Relaxed structures: TaGeP

In TaGeP, every Ta atom was replaced by V, Nb, Mo or Hf. Each began in the structure of TaGeP, and the atoms and the lattice relaxed within its symmetry.

TaGeP (P4/nmm), relaxed in N12 (VASP):
{"group": "P4/nmm", "origin": 2, "cell": {"a": 3.433, "c": 7.696}, "sites": [["Ge", "2a", 0.25, 0.75, 0], ["P", "2c", 0.25, 0.25, 0.3958], ["Ta", "2c", 0.25, 0.25, 0.7272]]}

TaGeP (P4/nmm), relaxed in HISS (our DFT code):
{"group": "P4/nmm", "origin": 2, "cell": {"a": 3.482, "c": 7.719}, "sites": [["Ge", "2a", 0.25, 0.75, 0], ["P", "2c", 0.25, 0.25, 0.3932], ["Ta", "2c", 0.25, 0.25, 0.7288]]}

VGeP (P4/nmm), relaxed in PBEsol (our DFT code):
{"group": "P4/nmm", "origin": 2, "cell": {"a": 3.369, "c": 7.332}, "sites": [["Ge", "2a", 0.25, 0.75, 0], ["P", "2c", 0.25, 0.25, 0.3978], ["V", "2c", 0.25, 0.25, 0.7298]]}

VGeP (P4/nmm), relaxed in N12 (VASP):
{"group": "P4/nmm", "origin": 2, "cell": {"a": 3.321, "c": 7.28}, "sites": [["Ge", "2a", 0.25, 0.75, 0], ["P", "2c", 0.25, 0.25, 0.3988], ["V", "2c", 0.25, 0.25, 0.7281]]}

VGeP (P4/nmm), relaxed in HSE06 (our DFT code):
{"group": "P4/nmm", "origin": 2, "cell": {"a": 3.376, "c": 7.299}, "sites": [["Ge", "2a", 0.25, 0.75, 0], ["P", "2c", 0.25, 0.25, 0.3964], ["V", "2c", 0.25, 0.25, 0.7304]]}

VGeP (P4/nmm), relaxed in HISS (our DFT code):
{"group": "P4/nmm", "origin": 2, "cell": {"a": 3.358, "c": 7.242}, "sites": [["Ge", "2a", 0.25, 0.75, 0], ["P", "2c", 0.25, 0.25, 0.3956], ["V", "2c", 0.25, 0.25, 0.7309]]}

NbGeP (P4/nmm), relaxed in PBEsol (our DFT code):
{"group": "P4/nmm", "origin": 2, "cell": {"a": 3.474, "c": 7.773}, "sites": [["Ge", "2a", 0.25, 0.75, 0], ["Nb", "2c", 0.25, 0.25, 0.7295], ["P", "2c", 0.25, 0.25, 0.3955]]}

NbGeP (P4/nmm), relaxed in N12 (VASP):
{"group": "P4/nmm", "origin": 2, "cell": {"a": 3.429, "c": 7.735}, "sites": [["Ge", "2a", 0.25, 0.75, 0], ["Nb", "2c", 0.25, 0.25, 0.7279], ["P", "2c", 0.25, 0.25, 0.3973]]}

NbGeP (P4/nmm), relaxed in HSE06 (our DFT code):
{"group": "P4/nmm", "origin": 2, "cell": {"a": 3.487, "c": 7.774}, "sites": [["Ge", "2a", 0.25, 0.75, 0], ["Nb", "2c", 0.25, 0.25, 0.7295], ["P", "2c", 0.25, 0.25, 0.3947]]}

NbGeP (P4/nmm), relaxed in HISS (our DFT code):
{"group": "P4/nmm", "origin": 2, "cell": {"a": 3.475, "c": 7.746}, "sites": [["Ge", "2a", 0.25, 0.75, 0], ["Nb", "2c", 0.25, 0.25, 0.7295], ["P", "2c", 0.25, 0.25, 0.3946]]}

MoGeP (P4/nmm), relaxed in PBEsol (our DFT code):
{"group": "P4/nmm", "origin": 2, "cell": {"a": 3.419, "c": 7.599}, "sites": [["Ge", "2a", 0.25, 0.75, 0], ["Mo", "2c", 0.25, 0.25, 0.7296], ["P", "2c", 0.25, 0.25, 0.3967]]}

MoGeP (P4/nmm), relaxed in N12 (VASP):
{"group": "P4/nmm", "origin": 2, "cell": {"a": 3.368, "c": 7.611}, "sites": [["Ge", "2a", 0.25, 0.75, 0], ["Mo", "2c", 0.25, 0.25, 0.7253], ["P", "2c", 0.25, 0.25, 0.3996]]}

MoGeP (P4/nmm), relaxed in HSE06 (our DFT code):
{"group": "P4/nmm", "origin": 2, "cell": {"a": 3.434, "c": 7.543}, "sites": [["Ge", "2a", 0.25, 0.75, 0], ["Mo", "2c", 0.25, 0.25, 0.7299], ["P", "2c", 0.25, 0.25, 0.3954]]}

MoGeP (P4/nmm), relaxed in HISS (our DFT code):
{"group": "P4/nmm", "origin": 2, "cell": {"a": 3.411, "c": 7.519}, "sites": [["Ge", "2a", 0.25, 0.75, 0], ["Mo", "2c", 0.25, 0.25, 0.7283], ["P", "2c", 0.25, 0.25, 0.3963]]}

HfGeP (P4/nmm), relaxed in PBEsol (our DFT code):
{"group": "P4/nmm", "origin": 2, "cell": {"a": 3.561, "c": 8.063}, "sites": [["Ge", "2a", 0.25, 0.75, 0], ["Hf", "2c", 0.25, 0.25, 0.7202], ["P", "2c", 0.25, 0.25, 0.3848]]}

HfGeP (P4/nmm), relaxed in N12 (VASP):
{"group": "P4/nmm", "origin": 2, "cell": {"a": 3.514, "c": 7.986}, "sites": [["Ge", "2a", 0.25, 0.75, 0], ["Hf", "2c", 0.25, 0.25, 0.7187], ["P", "2c", 0.25, 0.25, 0.3861]]}

HfGeP (P4/nmm), relaxed in HSE06 (our DFT code):
{"group": "P4/nmm", "origin": 2, "cell": {"a": 3.578, "c": 8.162}, "sites": [["Ge", "2a", 0.25, 0.75, 0], ["Hf", "2c", 0.25, 0.25, 0.7186], ["P", "2c", 0.25, 0.25, 0.3869]]}

HfGeP (P4/nmm), relaxed in HISS (our DFT code):
{"group": "P4/nmm", "origin": 2, "cell": {"a": 3.566, "c": 8.149}, "sites": [["Ge", "2a", 0.25, 0.75, 0], ["Hf", "2c", 0.25, 0.25, 0.718], ["P", "2c", 0.25, 0.25, 0.3865]]}

VGeP (P4/nmm), held on the lattice of TaGeP, relaxed in r2SCAN (our DFT code):
{"group": "P4/nmm", "origin": 2, "cell": {"a": 3.504, "c": 7.77}, "sites": [["Ge", "2a", 0.25, 0.75, 0], ["P", "2c", 0.25, 0.25, 0.3982], ["V", "2c", 0.25, 0.25, 0.7274]]}

VGeP (P4/nmm), held on the lattice of TaGeP, relaxed in PBEsol (our DFT code):
{"group": "P4/nmm", "origin": 2, "cell": {"a": 3.478, "c": 7.738}, "sites": [["Ge", "2a", 0.25, 0.75, 0], ["P", "2c", 0.25, 0.25, 0.3995], ["V", "2c", 0.25, 0.25, 0.7274]]}

VGeP (P4/nmm), held on the lattice of TaGeP, relaxed in N12 (VASP):
{"group": "P4/nmm", "origin": 2, "cell": {"a": 3.433, "c": 7.696}, "sites": [["Ge", "2a", 0.25, 0.75, 0], ["P", "2c", 0.25, 0.25, 0.4009], ["V", "2c", 0.25, 0.25, 0.7249]]}

VGeP (P4/nmm), held on the lattice of TaGeP, relaxed in HSE06 (our DFT code):
{"group": "P4/nmm", "origin": 2, "cell": {"a": 3.494, "c": 7.75}, "sites": [["Ge", "2a", 0.25, 0.75, 0], ["P", "2c", 0.25, 0.25, 0.3974], ["V", "2c", 0.25, 0.25, 0.7285]]}

VGeP (P4/nmm), held on the lattice of TaGeP, relaxed in HISS (our DFT code):
{"group": "P4/nmm", "origin": 2, "cell": {"a": 3.482, "c": 7.719}, "sites": [["Ge", "2a", 0.25, 0.75, 0], ["P", "2c", 0.25, 0.25, 0.3961], ["V", "2c", 0.25, 0.25, 0.7296]]}
